Relaxed structures: Ag5Cu

Films of Ag5Cu with (110) faces were cut to different thicknesses. Each has the bulk's composition, and bare surfaces. Indices refer to the conventional cell of the ordered crystal (P4/mmm). On the cubic axes of the simpler crystal in which Cu and Ag aren't told apart, (110) is of the type {100}. The in-plane lattice was held at the bulk's, and all atoms relaxed.

Ag5Cu (P4/mmm), relaxed in r2SCAN:
{"group": "P4/mmm", "cell": {"a": 2.887, "c": 11.746}, "sites": [["Ag", "1d", 0.5, 0.5, 0.5], ["Ag", "2g", 0, 0, 0.3242], ["Ag", "2h", 0.5, 0.5, 0.148], ["Cu", "1a", 0, 0, 0]]}

The (110) surface of Ag5Cu (P4/mmm), 4.0 Å film, relaxed in r2SCAN:
12
Lattice="11.7456 0 0 0 4.0825 0 0 0 15.0164" pbc="T T F"
Ag 1.777 0 6.45
Ag 9.969 0 6.45
Ag 5.873 0 6.507
Ag 3.812 2.041 6.517
Ag 7.934 2.041 6.517
Cu 0 2.041 6.707
Cu 0 0 8.309
Ag 3.812 0 8.499
Ag 7.934 0 8.499
Ag 5.873 2.041 8.509
Ag 1.777 2.041 8.566
Ag 9.969 2.041 8.566

The (110) surface of Ag5Cu (P4/mmm), 4.0 Å film, relaxed in PBEsol:
12
Lattice="11.6461 0 0 0 4.0324 0 0 0 15.0164" pbc="T T F"
Ag 1.772 0 6.472
Ag 5.823 0 6.521
Ag 9.875 0 6.472
Ag 3.786 2.016 6.528
Ag 7.86 2.016 6.528
Cu 0 2.016 6.696
Cu 0 0 8.32
Ag 3.786 0 8.489
Ag 7.86 0 8.489
Ag 1.772 2.016 8.544
Ag 5.823 2.016 8.496
Ag 9.875 2.016 8.544

The (110) surface of Ag5Cu (P4/mmm), 6.0 Å film, relaxed in r2SCAN:
18
Lattice="11.7456 0 0 0 4.0825 0 0 0 17.0327" pbc="T T F"
Ag 1.715 0 6.483
Ag 5.873 0 6.477
Ag 10.031 0 6.483
Ag 3.818 2.041 6.463
Ag 7.928 2.041 6.463
Cu 0 2.041 6.739
Cu 0 0 8.516
Ag 3.849 0 8.516
Ag 7.896 0 8.516
Ag 1.877 2.041 8.516
Ag 5.873 2.041 8.516
Ag 9.868 2.041 8.516
Cu 0 2.041 10.294
Ag 1.715 0 10.549
Ag 10.031 0 10.549
Ag 5.873 0 10.556
Ag 3.818 2.041 10.57
Ag 7.928 2.041 10.57

The (110) surface of Ag5Cu (P4/mmm), 6.0 Å film, relaxed in PBEsol:
18
Lattice="11.6461 0 0 0 4.0324 0 0 0 17.0327" pbc="T T F"
Ag 1.717 0 6.508
Ag 5.823 0 6.508
Ag 9.929 0 6.508
Ag 3.791 2.016 6.492
Ag 7.855 2.016 6.492
Cu 0 2.016 6.731
Cu 0 0 8.516
Ag 3.812 0 8.516
Ag 7.834 0 8.516
Ag 1.852 2.016 8.516
Ag 5.823 2.016 8.516
Ag 9.794 2.016 8.516
Cu 0 2.016 10.301
Ag 1.717 0 10.525
Ag 5.823 0 10.525
Ag 9.929 0 10.525
Ag 3.791 2.016 10.541
Ag 7.855 2.016 10.541

The (110) surface of Ag5Cu (P4/mmm), 8.1 Å film, relaxed in r2SCAN:
24
Lattice="11.7456 0 0 0 4.0825 0 0 0 19.0491" pbc="T T F"
Ag 5.873 0 6.432
Ag 3.79 2.041 6.445
Ag 7.956 2.041 6.445
Ag 1.694 0 6.492
Ag 10.051 0 6.492
Cu 0 2.041 6.733
Cu 0 0 8.546
Ag 3.859 0 8.465
Ag 7.887 0 8.465
Ag 1.832 2.041 8.533
Ag 5.873 2.041 8.469
Ag 9.913 2.041 8.533
Ag 1.832 0 10.516
Ag 9.913 0 10.516
Cu 0 2.041 10.503
Ag 5.873 0 10.58
Ag 3.859 2.041 10.585
Ag 7.887 2.041 10.585
Cu 0 0 12.316
Ag 3.79 0 12.604
Ag 7.956 0 12.604
Ag 1.694 2.041 12.557
Ag 5.873 2.041 12.617
Ag 10.051 2.041 12.557

The (110) surface of Ag5Cu (P4/mmm), 8.1 Å film, relaxed in PBEsol:
24
Lattice="11.6461 0 0 0 4.0324 0 0 0 19.0491" pbc="T T F"
Ag 1.699 0 6.523
Ag 5.823 0 6.468
Ag 9.947 0 6.523
Ag 3.767 2.016 6.48
Ag 7.879 2.016 6.48
Cu 0 2.016 6.74
Ag 3.826 0 8.48
Ag 7.82 0 8.48
Ag 1.819 2.016 8.54
Ag 5.823 2.016 8.483
Ag 9.827 2.016 8.54
Cu 0 0 8.555
Ag 1.819 0 10.509
Ag 9.827 0 10.509
Cu 0 2.016 10.494
Ag 5.823 0 10.566
Ag 3.826 2.016 10.57
Ag 7.82 2.016 10.57
Cu 0 0 12.309
Ag 1.699 2.016 12.526
Ag 9.947 2.016 12.526
Ag 3.767 0 12.569
Ag 7.879 0 12.569
Ag 5.823 2.016 12.581
